Relaxed structures: Ru3Cu2NiAl6

A uniaxial stress strained Ru3Cu2NiAl6 along [010]. Positive strain is tensile. Indices refer to the conventional cell of the ordered crystal (Cmmm). On the tetragonal axes of the simpler crystal in which Ni and Cu aren't told apart, [010] is of the type <110>. The atoms and the rest of the lattice relaxed, so that the only stress is the imposed one.

Ru3Cu2NiAl6 (Cmmm), -1.2% uniaxial strain along [010], relaxed in r2SCAN (VASP):
{"group": "Cmmm", "cell": {"a": 4.287, "b": 12.681, "c": 5.678}, "sites": [["Al", "4k", 0, 0, 0.2553], ["Al", "8n", 0, 0.3356, 0.2555], ["Cu", "4i", 0, 0.1653, 0], ["Ni", "2b", 0, 0.5, 0], ["Ru", "2c", 0, 0.5, 0.5], ["Ru", "4j", 0, 0.1675, 0.5]]}

Ru3Cu2NiAl6 (Cmmm), -1.2% uniaxial strain along [010], relaxed in PBEsol (VASP):
{"group": "Cmmm", "cell": {"a": 4.282, "b": 12.666, "c": 5.668}, "sites": [["Al", "4k", 0, 0, 0.255], ["Al", "8n", 0, 0.3356, 0.2552], ["Cu", "4i", 0, 0.1656, 0], ["Ni", "2b", 0, 0.5, 0], ["Ru", "2c", 0, 0.5, 0.5], ["Ru", "4j", 0, 0.1676, 0.5]]}

Ru3Cu2NiAl6 (Cmmm), -2.4% uniaxial strain along [010], relaxed in r2SCAN (VASP):
{"group": "Cmmm", "cell": {"a": 4.295, "b": 12.527, "c": 5.702}, "sites": [["Al", "4k", 0, 0, 0.2553], ["Al", "8n", 0, 0.3355, 0.2553], ["Cu", "4i", 0, 0.1656, 0], ["Ni", "2b", 0, 0.5, 0], ["Ru", "2c", 0, 0.5, 0.5], ["Ru", "4j", 0, 0.1675, 0.5]]}

Ru3Cu2NiAl6 (Cmmm), -2.4% uniaxial strain along [010], relaxed in PBEsol (VASP):
{"group": "Cmmm", "cell": {"a": 4.289, "b": 12.513, "c": 5.694}, "sites": [["Al", "4k", 0, 0, 0.2551], ["Al", "8n", 0, 0.3354, 0.255], ["Cu", "4i", 0, 0.1657, 0], ["Ni", "2b", 0, 0.5, 0], ["Ru", "2c", 0, 0.5, 0.5], ["Ru", "4j", 0, 0.1675, 0.5]]}

Ru3Cu2NiAl6 (Cmmm), -3.6% uniaxial strain along [010], relaxed in r2SCAN (VASP):
{"group": "Cmmm", "cell": {"a": 4.302, "b": 12.373, "c": 5.731}, "sites": [["Al", "4k", 0, 0, 0.2553], ["Al", "8n", 0, 0.3353, 0.2551], ["Cu", "4i", 0, 0.1657, 0], ["Ni", "2b", 0, 0.5, 0], ["Ru", "2c", 0, 0.5, 0.5], ["Ru", "4j", 0, 0.1675, 0.5]]}

Ru3Cu2NiAl6 (Cmmm), -3.6% uniaxial strain along [010], relaxed in PBEsol (VASP):
{"group": "Cmmm", "cell": {"a": 4.295, "b": 12.359, "c": 5.728}, "sites": [["Al", "4k", 0, 0, 0.2551], ["Al", "8n", 0, 0.3353, 0.2548], ["Cu", "4i", 0, 0.1658, 0], ["Ni", "2b", 0, 0.5, 0], ["Ru", "2c", 0, 0.5, 0.5], ["Ru", "4j", 0, 0.1675, 0.5]]}

Ru3Cu2NiAl6 (Cmmm), -3.6% uniaxial strain along [010], other dimensions held, relaxed in r2SCAN (VASP):
{"group": "Cmmm", "cell": {"a": 4.278, "b": 12.373, "c": 5.656}, "sites": [["Al", "4k", 0, 0, 0.2543], ["Al", "8n", 0, 0.3354, 0.2541], ["Cu", "4i", 0, 0.1658, 0], ["Ni", "2b", 0, 0.5, 0], ["Ru", "2c", 0, 0.5, 0.5], ["Ru", "4j", 0, 0.1675, 0.5]]}

Ru3Cu2NiAl6 (Cmmm), -3.6% uniaxial strain along [010], other dimensions held, relaxed in PBEsol (VASP):
{"group": "Cmmm", "cell": {"a": 4.273, "b": 12.359, "c": 5.645}, "sites": [["Al", "4k", 0, 0, 0.254], ["Al", "8n", 0, 0.3353, 0.2538], ["Cu", "4i", 0, 0.1659, 0], ["Ni", "2b", 0, 0.5, 0], ["Ru", "2c", 0, 0.5, 0.5], ["Ru", "4j", 0, 0.1675, 0.5]]}
